Relaxed structures: CaCrO4

In CaCrO4, every Cr atom was replaced by Mo or W. Each began in the structure of CaCrO4, and the atoms and the lattice relaxed within its symmetry.

CaCrO4 (I41/amd), relaxed in PBEsol (VASP):
{"group": "I4_1/amd", "origin": 2, "cell": {"a": 7.226, "c": 6.222}, "sites": [["Ca", "4b", 0, 0.25, 0.375], ["Cr", "4a", 0, 0.25, 0.875], ["O", "16h", 0, 0.0694, 0.714]]}

CaMoO4 (I41/amd), relaxed in PBEsol (VASP):
{"group": "I4_1/amd", "origin": 2, "cell": {"a": 7.348, "c": 6.564}, "sites": [["Ca", "4b", 0, 0.25, 0.375], ["Mo", "4a", 0, 0.25, 0.875], ["O", "16h", 0, 0.0608, 0.7085]]}

CaMoO4 (I41/amd), relaxed in PBE (Quantum ESPRESSO):
{"group": "I4_1/amd", "origin": 2, "cell": {"a": 7.442, "c": 6.663}, "sites": [["Ca", "4b", 0, 0.25, 0.375], ["Mo", "4a", 0, 0.25, 0.875], ["O", "16h", 0, 0.062, 0.7104]]}

CaWO4 (I41/amd), relaxed in PBEsol (VASP):
{"group": "I4_1/amd", "origin": 2, "cell": {"a": 7.366, "c": 6.627}, "sites": [["Ca", "4b", 0, 0.25, 0.375], ["O", "16h", 0, 0.0588, 0.7086], ["W", "4a", 0, 0.25, 0.875]]}

CaMoO4 (I41/amd), held on the lattice of CaCrO4, relaxed in PBEsol (VASP):
{"group": "I4_1/amd", "origin": 2, "cell": {"a": 7.226, "c": 6.222}, "sites": [["Ca", "4b", 0, 0.25, 0.375], ["Mo", "4a", 0, 0.25, 0.875], ["O", "16h", 0, 0.0578, 0.7025]]}

CaMoO4 (I41/amd), held on the lattice of CaCrO4, relaxed in PBE (Quantum ESPRESSO):
{"group": "I4_1/amd", "origin": 2, "cell": {"a": 7.336, "c": 6.306}, "sites": [["Ca", "4b", 0, 0.25, 0.375], ["Mo", "4a", 0, 0.25, 0.875], ["O", "16h", 0, 0.0595, 0.7041]]}
